In3Al2P3Sb2 (Imm2)

This crystal was derived from Ga3Al2P3Sb2 (Imm2; itself made from GaP by substitution) by replacing Ga by In.

How was it computed?
HSE06: hybrid DFT (our DFT code), gave the structure
r2SCAN: meta-GGA DFT (our DFT code), relaxed for itself
MACE-MPA-0: machine-learned potential, relaxed for itself

Computing times, on virtual CPUs of a shared Intel Xeon server
Method | k-points | One run
HSE06 (our DFT code) | 4×4×4 | 4.2 min on 2 CPUs
r2SCAN (our DFT code) | 6×6×6 | 2.9 min on 2 CPUs
r2SCAN+D3(BJ) (our DFT code) | 6×6×6 | 2.5 min on 1 CPU
DSH (VASP) | 3×3×3 | not given
MACE-MPA-0 | n/a | under 1 s on 1 CPU
One run is the wall time to compute the 10-atom cell from scratch, at fixed geometry with those k-points, plus any analysis of its bands, orbitals and charges, which differs between methods. One run of DSH (VASP) leaves out the run for its permittivity. Semilocal runs correct the energies, forces and stresses of HSE06 (our DFT code) for a coarse k-mesh, and a single run's time leaves them out.

Spin-orbit coupling is left out of the properties listed below, though the crystal holds Sb. The formation energy's elemental references include orthorhombic P. The HSE06 k-mesh is coarse, which can put its gap about 0.05 eV off.

Where are the atoms?
The crystal is orthorhombic (Imm2). Its primitive cell in fractional coordinates:
a, b, c = 4.203, 5.942, 11.267 Å; α, β, γ = 74.71°, 100.75°, 90°
Al 0.0884 0.9299 0.1768
Al 0.9116 0.1067 0.8232
P 0.5905 0.1384 0.181
P 0 0.7723 0
P 0.4095 0.3195 0.819
In 0.3098 0.6569 0.6196
In 0.6902 0.2765 0.3804
In 0.5 0.518 0
Sb 0.8091 0.9569 0.6181
Sb 0.1909 0.575 0.3819

Al has 3 P at 2.39 to 2.45 and 1 Sb at 2.65 Å.

What does the calculation predict?
Property | HSE06 | r2SCAN | MACE-MPA-0
Band gap (eV) | 0.73 | 0.47 | n/a
Formation energy (eV/atom) | −0.348 | −0.367 | −0.256
Volume per atom (Å³) | 26.64 | 26.72 | 27.07
Bulk modulus (GPa) | n/a | n/a | 62
Harmonic-mean electron mass (m_e) | n/a | 0.104 | n/a
Harmonic-mean hole mass (m_e) | n/a | 0.30 | n/a

In HSE06 the gap is nearly direct. PBEsol in our DFT code disagrees on the band gap, giving 0.05 eV. Local-orbital LDA in the program CP2K disagrees on the band gap, giving 0.09 eV.

What is known of its stability?
At 0 K, HSE06 finds no imaginary vibration at the zone centre.